Relaxed structures: MgZnRh4O8

One point defect at a time was put into MgZnRh4O8: O vacancy (next to 3 Rh and 1 Zn); Rh vacancy. The perfect cell has 28 atoms. Its lattice was held, and the atoms relaxed.

A neutral O vacancy (next to 3 Rh and 1 Zn) in MgZnRh4O8 (F-43m), 28-atom cell, relaxed in PBE (VASP):
27
Lattice="3.0477 3.0477 -4.3101 3.0477 3.0477 4.3101 6.0954 -6.0954 0" pbc="T T T"
O 6.1 -1.397 -3.312
Rh 4.564 0 -3.129
O 3.067 1.369 -3.11
O 1.698 0 -1.174
O 7.722 0.001 -1.175
Rh 9.139 -1.535 -1.077
Rh 3.117 -1.446 -1.083
Rh 3.114 1.451 -1.083
O 7.776 -3.073 -0.985
O 4.454 -3.043 -0.985
O 4.461 3.047 -0.982
Zn 5.791 -0.064 -0.261
Zn 6.091 -6.085 0.004
O 9.146 -1.661 0.982
O 3.068 -1.631 1.015
O 3.061 1.647 0.999
Rh 7.623 -3.051 1.067
Rh 4.569 -3.043 1.079
Rh 4.577 3.044 1.079
O 6.096 -4.444 1.168
O 6.077 -1.644 1.151
O 6.103 1.688 1.198
Mg 9.136 -0.004 2.147
Mg 3.092 -0.001 2.185
O 7.476 -3.043 3.135
Rh 6.086 -1.502 3.242
O 4.745 0.039 3.383

A neutral Rh vacancy in MgZnRh4O8 (F-43m), 28-atom cell, spin-polarized, relaxed in PBE (VASP):
27
Lattice="3.0477 3.0477 -4.3101 3.0477 3.0477 4.3101 6.0954 -6.0954 0" pbc="T T T"
Rh 4.618 0.005 -3.227
O 4.469 -0.005 -1.154
Rh 9.121 -1.514 -1.107
Rh 3.051 1.525 -1.075
O 7.728 -3.046 -0.999
Rh 3.072 -1.541 -1.041
O 7.852 -0.003 -1.033
O 4.434 3.048 -0.978
Zn 0.031 0.007 0.027
Zn 6.189 -0.027 0.047
O 2.844 -1.565 0.904
O 8.971 1.6 0.906
O 9.125 -1.659 0.969
O 3.049 1.663 0.98
Rh 7.583 -3.052 1.069
Rh 4.567 3.05 1.076
O 6.29 -4.528 1.246
O 6.245 -1.61 1.24
O 6.107 1.669 1.189
O 6.094 4.43 1.177
Mg 3.025 -0.004 2.136
Mg 9.081 0.022 2.126
O 4.712 3.049 3.131
O 7.497 -3.041 3.15
Rh 6.095 -1.517 3.237
O 7.374 0.003 3.164
O 4.69 -0.002 3.315
